Relaxed structures: B2O3

In B2O3, every B atom was replaced by P or In. Each began in the structure of B2O3, and the atoms and the lattice relaxed within its symmetry.

B2O3 (Cmc21), relaxed in r2SCAN (our DFT code):
{"group": "Cmc2_1", "cell": {"a": 7.808, "b": 4.618, "c": 4.132}, "sites": [["B", "8b", 0.1651, 0.1591, 0.4987], ["O", "4a", 0, 0.2452, 0.5662], ["O", "8b", 0.2092, 0.1304, 0.1482]]}

B2O3 (Cmc21), relaxed in PBEsol+D3(BJ) (GPAW):
{"group": "Cmc2_1", "cell": {"a": 7.8, "b": 4.598, "c": 4.123}, "sites": [["B", "8b", 0.1647, 0.1601, 0.4988], ["O", "4a", 0, 0.25, 0.5693], ["O", "8b", 0.2075, 0.1314, 0.1465]]}

P2O3 (Cmc21), relaxed in r2SCAN (our DFT code):
{"group": "Cmc2_1", "cell": {"a": 13.267, "b": 5.249, "c": 4.477}, "sites": [["O", "4a", 0, 0.2206, 0.4529], ["O", "8b", 0.1162, 0.4059, 0.8441], ["P", "8b", 0.1173, 0.3075, 0.4995]]}

P2O3 (Cmc21), relaxed in PBEsol (Quantum ESPRESSO):
{"group": "Cmc2_1", "cell": {"a": 13.401, "b": 5.266, "c": 4.456}, "sites": [["O", "4a", 0, 0.2273, 0.4525], ["O", "8b", 0.1188, 0.4036, 0.846], ["P", "8b", 0.1173, 0.3071, 0.4978]]}

P2O3 (Cmc21), relaxed in PBEsol+D3(BJ) (GPAW):
{"group": "Cmc2_1", "cell": {"a": 12.864, "b": 4.956, "c": 4.418}, "sites": [["O", "4a", 0, 0.2076, 0.4459], ["O", "8b", 0.1228, 0.3929, 0.8513], ["P", "8b", 0.1224, 0.2943, 0.4959]]}

P2O3 (Cmc21), relaxed in HSE06 (our DFT code) (doubtful: it relaxed to a cell whose proportions differ from the given one's by over 8%):
{"group": "Cmc2_1", "cell": {"a": 14.064, "b": 5.87, "c": 4.494}, "sites": [["O", "4a", 0, 0.2542, 0.4582], ["O", "8b", 0.1118, 0.4184, 0.8412], ["P", "8b", 0.1109, 0.3282, 0.4998]]}

In2O3 (Cmc21), relaxed in r2SCAN (our DFT code):
{"group": "Cmc2_1", "cell": {"a": 11.161, "b": 6.232, "c": 5.565}, "sites": [["In", "8b", 0.16, 0.167, 0.5198], ["O", "4a", 0, 0.2105, 0.3715], ["O", "8b", 0.219, 0.1206, 0.8645]]}

In2O3 (Cmc21), relaxed in PBEsol (Quantum ESPRESSO):
{"group": "Cmc2_1", "cell": {"a": 11.078, "b": 6.279, "c": 5.568}, "sites": [["In", "8b", 0.1599, 0.1628, 0.5212], ["O", "4a", 0, 0.2034, 0.3642], ["O", "8b", 0.2193, 0.1231, 0.8668]]}
